Relaxed structures: MgZn3Te4

One point defect at a time was put into MgZn3Te4: Mg vacancy; Zn-on-Mg antisite; H interstitial. The perfect cell has 32 atoms. Its lattice was held, and the atoms relaxed.

A neutral Mg vacancy in MgZn3Te4 (P-43m), 32-atom cell, spin-polarized, relaxed in PBE (VASP):
{"group": "I-43m", "cell": {"a": 12.534}, "sites": [["Mg", "6b", 0, 0, 0.5], ["Te", "8c", 0.1171, 0.1171, 0.8829], ["Te", "24g", 0.1294, 0.3706, 0.6294], ["Zn", "24g", 0.0033, 0.2451, 0.7549]]}

A neutral Zn-on-Mg antisite in MgZn3Te4 (P-43m), 32-atom cell, relaxed in PBE (VASP):
{"group": "I-43m", "cell": {"a": 12.534}, "sites": [["Mg", "6b", 0, 0, 0.5], ["Te", "8c", 0.1237, 0.1237, 0.8763], ["Te", "24g", 0.1278, 0.3708, 0.6292], ["Zn", "2a", 0, 0, 0], ["Zn", "24g", 0.0006, 0.2483, 0.2483]]}

A neutral H interstitial in MgZn3Te4 (P-43m), 32-atom cell, spin-polarized, relaxed in PBE (VASP):
33
Lattice="-6.2671 -6.2671 6.2671 6.2671 -6.2671 -6.2671 6.2671 -6.2671 6.2671" pbc="T T T"
Mg 3.257 -9.318 -3.187
Te 7.849 -10.968 -1.496
Te 4.778 -7.747 -1.488
Te 1.578 -4.7 -1.509
H 0.826 -10.131 -0.757
Zn 9.434 -12.494 0.033
Zn 6.306 -9.387 -0.006
Zn 3.177 -6.202 0.027
Zn 0.062 -3.101 0.007
Zn -0.134 -9.143 0.203
Te 4.781 -10.968 1.541
Te -1.449 -4.71 1.519
Te 1.562 -14.027 1.557
Te 7.825 -14.014 1.558
Te -1.514 -10.988 1.584
Te 1.591 -7.683 1.605
Zn 6.261 -6.347 3.062
Mg 3.178 -15.629 3.164
Zn 0.037 -12.494 3.17
Zn 6.31 -12.47 3.16
Mg -3.097 -9.355 3.166
Mg 3.173 -9.361 3.158
Zn 0.051 -6.195 3.186
Te -4.365 -5.071 4.435
Te 4.732 -13.95 4.745
Te 1.566 -10.968 4.755
Te -1.421 -7.804 4.76
Te 4.779 -7.76 4.775
Zn 3.151 -12.462 6.286
Zn 0.076 -9.387 6.298
Zn -2.993 -6.347 6.343
Te 1.576 -14.071 7.758
Te -1.471 -10.968 7.823
